Relaxed structures: C24H16

Hydrostatic pressure was applied to C24H16. The atoms and the lattice relaxed at each pressure.

C24H16 (P21), relaxed in rVV10 (our DFT code):
{"group": "P2_1", "cell": {"a": 6.123, "b": 7.155, "c": 16.682, "beta": 95.79}, "sites": [["C", "2a", 0.0203, 0.7421, 0.1569], ["C", "2a", 0.0512, 0.7076, 0.0765], ["C", "2a", 0.0532, 0.3106, 0.6808], ["C", "2a", 0.0853, 0.2093, 0.068], ["C", "2a", 0.1145, 0.2455, 0.9866], ["C", "2a", 0.1248, 0.1819, 0.4695], ["C", "2a", 0.1524, 0.7369, 0.3001], ["C", "2a", 0.1541, 0.2293, 0.3901], ["C", "2a", 0.187, 0.7029, 0.2214], ["C", "2a", 0.1881, 0.3184, 0.8234], ["C", "2a", 0.2184, 0.3494, 0.7404], ["C", "2a", 0.2215, 0.2096, 0.2128], ["C", "2a", 0.25, 0.2468, 0.1302], ["C", "2a", 0.2982, 0.1034, 0.5195], ["C", "2a", 0.3221, 0.3242, 0.967], ["C", "2a", 0.3519, 0.3584, 0.8855], ["C", "2a", 0.3567, 0.2009, 0.3588], ["C", "2a", 0.3759, 0.8608, 0.8248], ["C", "2a", 0.386, 0.2448, 0.2739], ["C", "2a", 0.4102, 0.8223, 0.7466], ["C", "2a", 0.4575, 0.3245, 0.1105], ["C", "2a", 0.4696, 0.6254, 0.5893], ["C", "2a", 0.4877, 0.3615, 0.0302], ["C", "2a", 0.4985, 0.5762, 0.5101], ["H", "2a", 0.02, 0.2922, 0.3514], ["H", "2a", 0.0331, 0.7079, 0.5076], ["H", "2a", 0.0668, 0.1476, 0.2266], ["H", "2a", 0.07, 0.6499, 0.9173], ["H", "2a", 0.0775, 0.3375, 0.6181], ["H", "2a", 0.2069, 0.6492, 0.0617], ["H", "2a", 0.2209, 0.9215, 0.8388], ["H", "2a", 0.2765, 0.0666, 0.5816], ["H", "2a", 0.2815, 0.7084, 0.3485], ["H", "2a", 0.283, 0.8552, 0.6982], ["H", "2a", 0.3114, 0.6006, 0.612], ["H", "2a", 0.343, 0.6457, 0.2066], ["H", "2a", 0.3566, 0.9203, 0.9844], ["H", "2a", 0.3633, 0.514, 0.4717], ["H", "2a", 0.376, 0.4041, 0.7259], ["H", "2a", 0.4924, 0.9168, 0.1293]]}

C24H16 (P21), at 2 GPa, relaxed in rVV10 (VASP) (doubtful):
{"group": "P2_1", "cell": {"a": 5.943, "b": 6.743, "c": 16.396, "beta": 95.22}, "sites": [["C", "2a", 0.0296, 0.7427, 0.1622], ["C", "2a", 0.0474, 0.311, 0.6727], ["C", "2a", 0.0623, 0.7078, 0.0802], ["C", "2a", 0.0778, 0.2092, 0.0661], ["C", "2a", 0.1089, 0.2463, 0.9832], ["C", "2a", 0.1161, 0.1751, 0.4723], ["C", "2a", 0.147, 0.2294, 0.392], ["C", "2a", 0.1657, 0.7371, 0.3072], ["C", "2a", 0.186, 0.3196, 0.817], ["C", "2a", 0.2019, 0.7029, 0.2269], ["C", "2a", 0.2175, 0.2117, 0.2126], ["C", "2a", 0.2184, 0.3493, 0.7326], ["C", "2a", 0.2481, 0.248, 0.1286], ["C", "2a", 0.2951, 0.0934, 0.5227], ["C", "2a", 0.3237, 0.3259, 0.9623], ["C", "2a", 0.3554, 0.3609, 0.8794], ["C", "2a", 0.3569, 0.2031, 0.3601], ["C", "2a", 0.3646, 0.8635, 0.8277], ["C", "2a", 0.3876, 0.2484, 0.2739], ["C", "2a", 0.4013, 0.8264, 0.7478], ["C", "2a", 0.4631, 0.3259, 0.1075], ["C", "2a", 0.4632, 0.6264, 0.5876], ["C", "2a", 0.4941, 0.5711, 0.5075], ["C", "2a", 0.4952, 0.3636, 0.0257], ["H", "2a", 0.0089, 0.295, 0.353], ["H", "2a", 0.0477, 0.6984, 0.5043], ["H", "2a", 0.0571, 0.1493, 0.2276], ["H", "2a", 0.0728, 0.3388, 0.609], ["H", "2a", 0.0829, 0.649, 0.9184], ["H", "2a", 0.2042, 0.9244, 0.8428], ["H", "2a", 0.2233, 0.6486, 0.0646], ["H", "2a", 0.2705, 0.8627, 0.6994], ["H", "2a", 0.272, 0.0511, 0.5854], ["H", "2a", 0.2992, 0.6055, 0.6107], ["H", "2a", 0.2993, 0.7094, 0.3559], ["H", "2a", 0.3437, 0.9228, 0.9898], ["H", "2a", 0.3538, 0.5084, 0.4687], ["H", "2a", 0.3633, 0.6454, 0.2111], ["H", "2a", 0.3821, 0.4027, 0.7172], ["H", "2a", 0.4835, 0.9199, 0.1363]]}

C24H16 (P21), at 2 GPa, relaxed in r2SCAN+D3(BJ) (our DFT code):
{"group": "P2_1", "cell": {"a": 5.94, "b": 6.721, "c": 16.33, "beta": 94.91}, "sites": [["C", "2a", 0.0263, 0.7431, 0.1614], ["C", "2a", 0.0514, 0.3114, 0.6739], ["C", "2a", 0.0595, 0.7081, 0.0796], ["C", "2a", 0.0789, 0.2095, 0.0661], ["C", "2a", 0.1103, 0.2467, 0.9834], ["C", "2a", 0.116, 0.1747, 0.4712], ["C", "2a", 0.147, 0.229, 0.391], ["C", "2a", 0.1606, 0.7377, 0.3058], ["C", "2a", 0.1881, 0.3198, 0.8177], ["C", "2a", 0.1972, 0.7033, 0.2257], ["C", "2a", 0.2173, 0.2121, 0.212], ["C", "2a", 0.2211, 0.3491, 0.7335], ["C", "2a", 0.2479, 0.2483, 0.1281], ["C", "2a", 0.2937, 0.093, 0.5209], ["C", "2a", 0.324, 0.326, 0.9623], ["C", "2a", 0.3559, 0.2035, 0.359], ["C", "2a", 0.3563, 0.3605, 0.8796], ["C", "2a", 0.3672, 0.8632, 0.8288], ["C", "2a", 0.3863, 0.2485, 0.2728], ["C", "2a", 0.4037, 0.8261, 0.7493], ["C", "2a", 0.4615, 0.3262, 0.1068], ["C", "2a", 0.4654, 0.6275, 0.5891], ["C", "2a", 0.4941, 0.3636, 0.0252], ["C", "2a", 0.4966, 0.5713, 0.5093], ["H", "2a", 0.0099, 0.2939, 0.3522], ["H", "2a", 0.0469, 0.6976, 0.5053], ["H", "2a", 0.058, 0.1497, 0.2273], ["H", "2a", 0.0771, 0.3389, 0.6103], ["H", "2a", 0.0808, 0.6491, 0.9183], ["H", "2a", 0.2079, 0.924, 0.8443], ["H", "2a", 0.2195, 0.6486, 0.0639], ["H", "2a", 0.2704, 0.05, 0.5835], ["H", "2a", 0.2738, 0.8617, 0.7011], ["H", "2a", 0.2931, 0.71, 0.3542], ["H", "2a", 0.3021, 0.6073, 0.6124], ["H", "2a", 0.3456, 0.9225, 0.9904], ["H", "2a", 0.3574, 0.6454, 0.2097], ["H", "2a", 0.3577, 0.5077, 0.4709], ["H", "2a", 0.384, 0.4022, 0.718], ["H", "2a", 0.4835, 0.9193, 0.1363]]}

C24H16 (P21), at 4 GPa, relaxed in rVV10 (our DFT code):
{"group": "P2_1", "cell": {"a": 5.864, "b": 6.543, "c": 16.271, "beta": 95.03}, "sites": [["C", "2a", 0.0324, 0.7434, 0.1642], ["C", "2a", 0.0467, 0.3106, 0.6698], ["C", "2a", 0.0663, 0.7083, 0.0817], ["C", "2a", 0.075, 0.2094, 0.0652], ["C", "2a", 0.107, 0.2468, 0.9819], ["C", "2a", 0.112, 0.173, 0.4733], ["C", "2a", 0.1437, 0.2301, 0.3927], ["C", "2a", 0.1698, 0.7369, 0.3099], ["C", "2a", 0.1865, 0.3203, 0.8147], ["C", "2a", 0.2069, 0.7032, 0.229], ["C", "2a", 0.2154, 0.2128, 0.2125], ["C", "2a", 0.2204, 0.3484, 0.7299], ["C", "2a", 0.2474, 0.2483, 0.128], ["C", "2a", 0.2933, 0.0896, 0.5238], ["C", "2a", 0.325, 0.3269, 0.9607], ["C", "2a", 0.3564, 0.2039, 0.3606], ["C", "2a", 0.358, 0.3618, 0.8773], ["C", "2a", 0.3597, 0.8639, 0.8286], ["C", "2a", 0.388, 0.2497, 0.2739], ["C", "2a", 0.3975, 0.8276, 0.7482], ["C", "2a", 0.4613, 0.6266, 0.5869], ["C", "2a", 0.4656, 0.3263, 0.1065], ["C", "2a", 0.4927, 0.5692, 0.5064], ["C", "2a", 0.4986, 0.3642, 0.0242], ["H", "2a", 0.0041, 0.2974, 0.3535], ["H", "2a", 0.0522, 0.1509, 0.228], ["H", "2a", 0.0542, 0.6955, 0.5031], ["H", "2a", 0.0731, 0.3388, 0.6057], ["H", "2a", 0.0884, 0.649, 0.919], ["H", "2a", 0.1966, 0.9246, 0.8442], ["H", "2a", 0.23, 0.649, 0.0658], ["H", "2a", 0.2651, 0.8652, 0.6997], ["H", "2a", 0.27, 0.0451, 0.5869], ["H", "2a", 0.2948, 0.6069, 0.6101], ["H", "2a", 0.3054, 0.7097, 0.3588], ["H", "2a", 0.3375, 0.9232, 0.9916], ["H", "2a", 0.3501, 0.5062, 0.4673], ["H", "2a", 0.3708, 0.6459, 0.2128], ["H", "2a", 0.387, 0.4007, 0.714], ["H", "2a", 0.4782, 0.9207, 0.1387]]}

C24H16 (P21), at 4 GPa, relaxed in r2SCAN+D3(BJ) (our DFT code):
{"group": "P2_1", "cell": {"a": 5.841, "b": 6.493, "c": 16.181, "beta": 94.7}, "sites": [["C", "2a", 0.0307, 0.7439, 0.1641], ["C", "2a", 0.0499, 0.3111, 0.67], ["C", "2a", 0.0651, 0.7087, 0.0816], ["C", "2a", 0.075, 0.2095, 0.065], ["C", "2a", 0.1075, 0.2472, 0.9817], ["C", "2a", 0.1109, 0.1726, 0.4728], ["C", "2a", 0.1429, 0.2304, 0.3922], ["C", "2a", 0.1663, 0.7372, 0.3095], ["C", "2a", 0.1878, 0.321, 0.8146], ["C", "2a", 0.2041, 0.7033, 0.2287], ["C", "2a", 0.2145, 0.2132, 0.2121], ["C", "2a", 0.2226, 0.3487, 0.7298], ["C", "2a", 0.2467, 0.2485, 0.1275], ["C", "2a", 0.2914, 0.0879, 0.5227], ["C", "2a", 0.3252, 0.3274, 0.9602], ["C", "2a", 0.3552, 0.2047, 0.3599], ["C", "2a", 0.3588, 0.3622, 0.8769], ["C", "2a", 0.3612, 0.8639, 0.8298], ["C", "2a", 0.3869, 0.2499, 0.2731], ["C", "2a", 0.399, 0.8275, 0.7494], ["C", "2a", 0.463, 0.6273, 0.5879], ["C", "2a", 0.4645, 0.3268, 0.1057], ["C", "2a", 0.4951, 0.5679, 0.5078], ["C", "2a", 0.4982, 0.3646, 0.0234], ["H", "2a", 0.0041, 0.2977, 0.3532], ["H", "2a", 0.0519, 0.1512, 0.2279], ["H", "2a", 0.055, 0.6948, 0.5034], ["H", "2a", 0.0768, 0.3389, 0.606], ["H", "2a", 0.0878, 0.6487, 0.919], ["H", "2a", 0.1988, 0.9247, 0.8458], ["H", "2a", 0.2283, 0.6489, 0.0655], ["H", "2a", 0.267, 0.8649, 0.7012], ["H", "2a", 0.2674, 0.042, 0.5856], ["H", "2a", 0.2968, 0.6087, 0.6114], ["H", "2a", 0.3013, 0.7098, 0.3582], ["H", "2a", 0.3383, 0.9236, 0.9926], ["H", "2a", 0.3537, 0.5036, 0.469], ["H", "2a", 0.3674, 0.6456, 0.2122], ["H", "2a", 0.3891, 0.4007, 0.714], ["H", "2a", 0.4778, 0.9211, 0.1393]]}
